Relaxed structures: MgCdZn3Te5

The amount of Br in MgCdZn3Te5 was varied, by putting it in place of one Te atom (site 4 of 5) in cells of 20 and 10 atoms. In each cell the atoms and the lattice relaxed.

MgCdZn3Te5 (Imm2), relaxed in PBEsol+U (VASP):
{"group": "Imm2", "cell": {"a": 4.369, "b": 4.374, "c": 31.227}, "sites": [["Cd", "2b", 0, 0.5, 0.7046], ["Mg", "2b", 0, 0.5, 0.0952], ["Te", "2a", 0, 0, 0.1491], ["Te", "2a", 0, 0, 0.3533], ["Te", "2a", 0, 0, 0.5405], ["Te", "2a", 0, 0, 0.76], ["Te", "2a", 0, 0, 0.9469], ["Zn", "2b", 0, 0.5, 0.3065], ["Zn", "2b", 0, 0.5, 0.4938], ["Zn", "2b", 0, 0.5, 0.9002]]}

MgCdZn3Te5 (Imm2), relaxed in r2SCAN+D4 (our DFT code):
{"group": "Imm2", "cell": {"a": 4.4, "b": 4.405, "c": 31.442}, "sites": [["Cd", "2b", 0, 0.5, 0.7038], ["Mg", "2b", 0, 0.5, 0.0955], ["Te", "2a", 0, 0, 0.1484], ["Te", "2a", 0, 0, 0.3531], ["Te", "2a", 0, 0, 0.542], ["Te", "2a", 0, 0, 0.759], ["Te", "2a", 0, 0, 0.9474], ["Zn", "2b", 0, 0.5, 0.3059], ["Zn", "2b", 0, 0.5, 0.4947], ["Zn", "2b", 0, 0.5, 0.9003]]}

MgCdZn3Te5 (Imm2), relaxed in r2SCAN-L (VASP):
{"group": "Imm2", "cell": {"a": 4.416, "b": 4.419, "c": 31.554}, "sites": [["Cd", "2b", 0, 0.5, 0.7033], ["Mg", "2b", 0, 0.5, 0.0952], ["Te", "2a", 0, 0, 0.1475], ["Te", "2a", 0, 0, 0.3533], ["Te", "2a", 0, 0, 0.5424], ["Te", "2a", 0, 0, 0.759], ["Te", "2a", 0, 0, 0.9477], ["Zn", "2b", 0, 0.5, 0.3061], ["Zn", "2b", 0, 0.5, 0.495], ["Zn", "2b", 0, 0.5, 0.9006]]}

MgCdZn3Te5 (Imm2), relaxed in vdW-DF-C09 (SIESTA):
{"group": "Imm2", "cell": {"a": 4.429, "b": 4.437, "c": 31.556}, "sites": [["Cd", "2a", 0, 0, 0.7036], ["Mg", "2a", 0, 0, 0.096], ["Te", "2b", 0, 0.5, 0.1489], ["Te", "2b", 0, 0.5, 0.3527], ["Te", "2b", 0, 0.5, 0.5424], ["Te", "2b", 0, 0.5, 0.7582], ["Te", "2b", 0, 0.5, 0.9476], ["Zn", "2a", 0, 0, 0.3053], ["Zn", "2a", 0, 0, 0.4952], ["Zn", "2a", 0, 0, 0.9003]]}

Br substituting for Te (site 4 of 5) in MgCdZn3Te5 (Imm2), 10% Br, relaxed in r2SCAN (our DFT code) (doubtful):
20
Lattice="-4.4554 4.4583 0 -4.4548 -4.4577 0 -2.2274 -2.2289 15.668" pbc="T T T"
Zn -2.228 -2.18 0.147
Zn -2.227 2.181 0.147
Br -6.683 0 1.647
Te -2.228 0 1.638
Zn -4.518 -4.457 3.149
Zn -4.392 0 3.149
Te -4.455 -2.229 4.58
Te -4.455 2.229 4.577
Zn -6.683 -2.227 6.086
Zn -6.682 2.228 6.086
Te -6.683 0 7.547
Te -2.228 0 7.541
Cd -4.456 -4.459 9.286
Cd -4.454 0.001 9.286
Te -8.91 -2.228 11.027
Te -4.455 -2.229 11.026
Mg -6.681 -2.227 12.678
Mg -2.229 -2.23 12.678
Te -6.682 -4.458 14.368
Te -6.683 0 14.37

Br substituting for Te (site 4 of 5) in MgCdZn3Te5 (Imm2), 10% Br, relaxed in PBEsol (our DFT code):
20
Lattice="-4.4154 4.4097 0 -4.4146 -4.409 0 -2.2073 -2.2045 15.6114" pbc="T T T"
Zn -6.621 -2.246 0.155
Zn -2.208 -2.163 0.155
Br -6.622 0.001 1.65
Te -2.207 0 1.645
Zn -4.462 -4.408 3.136
Zn -4.368 -0.001 3.136
Te -4.415 -2.204 4.575
Te -4.415 2.205 4.572
Zn -6.623 -2.204 6.066
Zn -2.207 -2.204 6.066
Te -6.622 0.001 7.522
Te -2.207 0 7.518
Cd -8.83 -0.001 9.241
Cd -4.414 0.002 9.241
Te -8.83 -2.204 10.964
Te -4.415 -2.204 10.96
Mg -6.619 -2.203 12.622
Mg -2.21 -2.206 12.622
Te -6.622 -4.409 14.326
Te -6.622 0.001 14.329

Br substituting for Te (site 4 of 5) in MgCdZn3Te5 (Imm2), 10% Br, relaxed in r2SCAN+D4 (our DFT code):
20
Lattice="-4.436 4.4462 0 -4.4355 -4.4457 0 -2.2178 -2.2229 15.5625" pbc="T T T"
Zn -6.653 -2.265 0.16
Zn -2.218 -2.181 0.16
Br -6.654 0 1.638
Te -2.218 0 1.627
Zn -4.494 -4.445 3.122
Zn -4.377 0 3.122
Te -4.436 -2.223 4.541
Te -4.436 2.223 4.539
Zn -6.654 -2.224 6.038
Zn -2.218 -2.222 6.038
Te -6.654 0 7.487
Te -2.218 0 7.486
Cd -8.871 -0.002 9.223
Cd -4.437 0.003 9.223
Te -8.871 -2.223 10.955
Te -4.436 -2.223 10.951
Mg -6.65 -2.222 12.599
Mg -2.222 -2.224 12.599
Te -6.653 -4.446 14.278
Te -6.654 0 14.28

Br substituting for Te (site 4 of 5) in MgCdZn3Te5 (Imm2), 10% Br, relaxed in r2SCAN-L (VASP):
20
Lattice="-4.4583 4.4543 0 -4.4553 -4.4512 0 -2.2276 -2.2256 15.6781" pbc="T T T"
Zn -2.229 -2.175 0.119
Zn -2.228 2.176 0.119
Br -6.685 0.002 1.635
Te -2.228 0.001 1.628
Zn -4.518 -4.447 3.145
Zn -4.394 -0.002 3.145
Te -4.456 -2.225 4.589
Te -4.458 2.228 4.58
Zn -6.688 -2.222 6.094
Zn -6.682 2.227 6.094
Te -6.685 0.002 7.561
Te -2.228 0.001 7.553
Cd -4.457 -4.452 9.31
Cd -4.455 0.002 9.31
Te -8.913 -2.223 11.066
Te -4.456 -2.225 11.066
Mg -6.683 -2.222 12.69
Mg -2.229 -2.228 12.69
Te -6.684 -4.45 14.353
Te -6.685 0.002 14.357

Br substituting for Te (site 4 of 5) in MgCdZn3Te5 (Imm2), 10% Br, relaxed in HSE06 (our DFT code):
20
Lattice="-4.4699 4.4632 0 -4.4693 -4.4626 0 -2.2347 -2.2313 15.783" pbc="T T T"
Zn -2.236 -2.181 0.12
Zn -2.234 2.182 0.12
Te -2.235 0 1.643
Br -6.704 0 1.656
Zn -4.533 -4.461 3.176
Zn -4.406 -0.001 3.176
Te -4.469 -2.231 4.635
Te -4.47 2.232 4.631
Zn -6.706 -2.225 6.153
Zn -6.703 2.226 6.153
Te -6.704 0 7.638
Te -2.235 0 7.623
Cd -4.474 -4.461 9.366
Cd -4.465 -0.001 9.366
Te -8.939 -2.231 11.1
Te -4.469 -2.231 11.107
Mg -6.707 -2.229 12.75
Mg -6.702 2.23 12.75
Te -6.704 -4.462 14.44
Te -6.704 0 14.443

Br substituting for Te (site 4 of 5) in MgCdZn3Te5 (Imm2), 10% Br, relaxed in vdW-DF-C09 (SIESTA):
20
Lattice="-4.4717 4.4612 0 -4.4719 -4.4614 0 -2.2359 -2.2307 15.6822" pbc="T T T"
Zn -6.707 -2.255 0.141
Zn -2.237 -2.206 0.141
Br -6.708 0 1.646
Te -2.236 0 1.644
Zn -4.496 -4.462 3.136
Zn -4.448 0 3.136
Te -4.472 -2.231 4.603
Te -4.472 2.231 4.604
Zn -6.707 -2.236 6.112
Zn -2.237 -2.225 6.112
Te -6.708 0 7.577
Te -2.236 0 7.585
Cd -8.94 -0.006 9.298
Cd -4.475 0.006 9.298
Te -8.944 -2.231 11.027
Te -4.472 -2.231 11.013
Mg -6.699 -2.23 12.669
Mg -2.245 -2.232 12.669
Te -6.708 -4.461 14.364
Te -6.708 0 14.366

Br substituting for Te (site 4 of 5) in MgCdZn3Te5 (Imm2), 20% Br, relaxed in r2SCAN (our DFT code):
10
Lattice="0 -4.4618 0 -4.6416 0 0 2.3208 -2.2309 -15.0816" pbc="T T T"
Zn 0 -4.462 -15.005
Br 0 -2.231 -13.442
Zn -2.321 -2.231 -12.161
Te -2.321 -4.462 -10.718
Zn 0 -4.462 -9.272
Te 0 -2.231 -7.806
Cd -2.321 -2.231 -6.16
Te -2.321 -4.462 -4.404
Mg 0 -4.462 -2.85
Te 0 -2.231 -1.132

Br substituting for Te (site 4 of 5) in MgCdZn3Te5 (Imm2), 20% Br, relaxed in PBEsol (our DFT code):
10
Lattice="0 -4.4248 0 -4.5991 0 0 2.2996 -2.2124 -14.9674" pbc="T T T"
Zn 0 -4.425 -14.855
Br 0 -2.212 -13.331
Zn -2.3 -2.212 -12.07
Te -2.3 -4.425 -10.636
Zn 0 -4.425 -9.209
Te 0 -2.212 -7.755
Cd -2.3 -2.212 -6.128
Te -2.3 -4.425 -4.397
Mg 0 -4.425 -2.833
Te 0 -2.212 -1.106

Br substituting for Te (site 4 of 5) in MgCdZn3Te5 (Imm2), 20% Br, relaxed in r2SCAN+D4 (our DFT code):
10
Lattice="0 -4.4398 0 -4.634 0 0 2.317 -2.2199 -14.9551" pbc="T T T"
Zn 0 -4.44 -14.867
Br 0 -2.22 -13.326
Zn -2.317 -2.22 -12.078
Te -2.317 -4.44 -10.634
Zn 0 -4.44 -9.206
Te 0 -2.22 -7.743
Cd -2.317 -2.22 -6.112
Te -2.317 -4.44 -4.359
Mg 0 -4.44 -2.819
Te 0 -2.22 -1.108

Br substituting for Te (site 4 of 5) in MgCdZn3Te5 (Imm2), 20% Br, relaxed in r2SCAN-L (VASP):
10
Lattice="0 -4.4626 0 -4.6646 0 0 2.3323 -2.2313 -15.0143" pbc="T T T"
Zn 0 -4.463 -14.969
Br 0 -2.231 -13.39
Zn -2.332 -2.231 -12.113
Te -2.332 -4.463 -10.67
Zn 0 -4.463 -9.237
Te 0 -2.231 -7.765
Cd -2.332 -2.231 -6.119
Te -2.332 -4.463 -4.346
Mg 0 -4.463 -2.831
Te 0 -2.231 -1.14

Br substituting for Te (site 4 of 5) in MgCdZn3Te5 (Imm2), 20% Br, relaxed in HSE06 (our DFT code):
10
Lattice="0 -4.474 0 -4.6373 0 0 2.3186 -2.237 -15.295" pbc="T T T"
Zn 0 -4.474 -15.255
Br 0 -2.237 -13.641
Zn -2.319 -2.237 -12.301
Te -2.319 -4.474 -10.834
Zn 0 -4.474 -9.364
Te 0 -2.237 -7.885
Cd -2.319 -2.237 -6.231
Te -2.319 -4.474 -4.483
Mg 0 -4.474 -2.922
Te 0 -2.237 -1.207
